Relaxed structures: NaTh3

One point defect at a time was put into NaTh3: Na vacancy; Th interstitial. The perfect cell has 32 atoms. Its lattice was held, and the atoms relaxed.

A neutral Na vacancy in NaTh3 (Pm-3m), 32-atom cell, relaxed in r2SCAN:
{"group": "Pm-3m", "cell": {"a": 10.067}, "sites": [["Na", "1b", 0.5, 0.5, 0.5], ["Na", "3c", 0, 0.5, 0.5], ["Na", "3d", 0, 0, 0.5], ["Th", "12i", 0, 0.245, 0.245], ["Th", "12j", 0.2494, 0.2494, 0.5]]}

A neutral Na vacancy in NaTh3 (Pm-3m), 32-atom cell, relaxed in PBEsol:
{"group": "Pm-3m", "cell": {"a": 9.893}, "sites": [["Na", "1b", 0.5, 0.5, 0.5], ["Na", "3c", 0, 0.5, 0.5], ["Na", "3d", 0, 0, 0.5], ["Th", "12i", 0, 0.2451, 0.2451], ["Th", "12j", 0.2492, 0.2492, 0.5]]}

A neutral Th interstitial in NaTh3 (Pm-3m), 32-atom cell, relaxed in r2SCAN:
{"group": "P4/mmm", "cell": {"a": 10.067, "c": 10.067}, "sites": [["Na", "1c", 0.5, 0.5, 0], ["Na", "1d", 0.5, 0.5, 0.5], ["Na", "2e", 0, 0.5, 0.5], ["Na", "2f", 0, 0.5, 0], ["Na", "2g", 0, 0, 0.3895], ["Th", "1a", 0, 0, 0], ["Th", "4j", 0.251, 0.251, 0], ["Th", "4k", 0.2456, 0.2456, 0.5], ["Th", "8s", 0, 0.2709, 0.2359], ["Th", "8t", 0.2507, 0.5, 0.2548]]}

A neutral Th interstitial in NaTh3 (Pm-3m), 32-atom cell, relaxed in PBEsol:
{"group": "P4/mmm", "cell": {"a": 9.893, "c": 9.893}, "sites": [["Na", "1c", 0.5, 0.5, 0], ["Na", "1d", 0.5, 0.5, 0.5], ["Na", "2e", 0, 0.5, 0.5], ["Na", "2f", 0, 0.5, 0], ["Na", "2g", 0, 0, 0.3897], ["Th", "1a", 0, 0, 0], ["Th", "4j", 0.2528, 0.2528, 0], ["Th", "4k", 0.2447, 0.2447, 0.5], ["Th", "8s", 0, 0.2689, 0.2358], ["Th", "8t", 0.2516, 0.5, 0.2539]]}
